Monoclinic Rb2K2Ni3O6 from first principles

The starting structure is that of K4Ni3O6 (C2/m), with the K on one of its sites replaced by Rb.

Method
VASP relaxed the atoms and the lattice in PBE+U, with PBE PAW potentials (O, K_sv, Ni_pv, Rb_sv), a 520 eV cutoff, Gaussian smearing of 0.05 eV, U = 6.2 eV on Ni d and 5×5×3 k-points along the computed cell's own vectors. r2SCAN was run once at that geometry, with no U, from the same starting spins. The spins are collinear and spin–orbit coupling is left out, so no moment has an orbital part. An atom's moment is the part within a sphere round it, so the atoms' moments needn't add up to the cell's. In a test, such moments on V to Ni lay typically 0.2 to 0.4 μB from measured ordered moments. In a test, a search of spin orders like the one below ended with antiparallel spins for three in four known antiferromagnets, and with parallel ones for seven in eight ferromagnets.

Computing times, on virtual CPUs of a shared Intel Xeon server
Method | k-points | Work | Runs | Total CPU time
PBE+U (VASP) | 5×5×3 | 1 cell of 13 atoms, relaxed | 14 | 16 h
r2SCAN (VASP) | 5×5×3 | 1 cell of 13 atoms, fixed geometry | 1 | 38 min
A total includes any relaxation, mostly from another method's geometry, and further runs for band edges, spin states, other properties or references, whose cells and meshes can differ.

The PBE+U formation energy is against the pure elements, each relaxed by the same method but with no U on Ni. It includes the fitted corrections of Wang et al. (2021) that the Materials Project uses: −0.687 eV for each O and −2.541 eV for each Ni. In a test on known compounds, such values lay typically 0.05 eV per atom from measured enthalpies, and over 0.18 in one case of ten. It doesn't show whether the crystal is stable against other compounds.

Structure
The crystal is monoclinic, C2/m (No. 12), with a = 9.240 Å, b = 6.271 Å, c = 7.925 Å, β = 91.2°. These and the sites are of the conventional cell, and the computed one has 13 atoms.

Element | Site | Position | Spin moment in PBE+U (μB) | Spin moment in r2SCAN (μB)
O | 8j | 0.4361, 0.3032, 0.1544 | 0.01 | 0.08
O | 4h | 0, 0.1952, 1/2 | 0.11 | 0.11
K | 4i | 0.6507, 0, 0.1090 | 0.00 | 0.00
Ni | 2a | 0, 0, 0 | 1.00 | 0.50
Ni | 4i | 0.0342, 0, 0.6685 | 0.36 | 0.45
Rb | 4i | 0.3146, 0, 0.3687 | 0.00 | 0.00

Results
Property | Method and value
Net spin moment of the 13-atom cell | PBE+U gives 2.00 μB, r2SCAN gives 2.00 μB
Formation energy | PBE+U gives −1.263 eV/atom
Volume | PBE+U gives 17.66 Å³ per atom

In PBE+U the state given has parallel spins, and a gap at the computed k-points. Its spins started with sizes of 3 μB on Ni. The crystal was first relaxed from a start with parallel spins, and two other patterns of signs were then tried at that geometry. The first state is the one given. The nearest other had antiparallel spins that cancel, and lay within 1 meV per atom of Ni of it, above or below. So small a difference leaves the true order open. The relaxation kept the symmetry of the atoms and their starting spins. Any distortions of under 0.02 Å were then averaged out.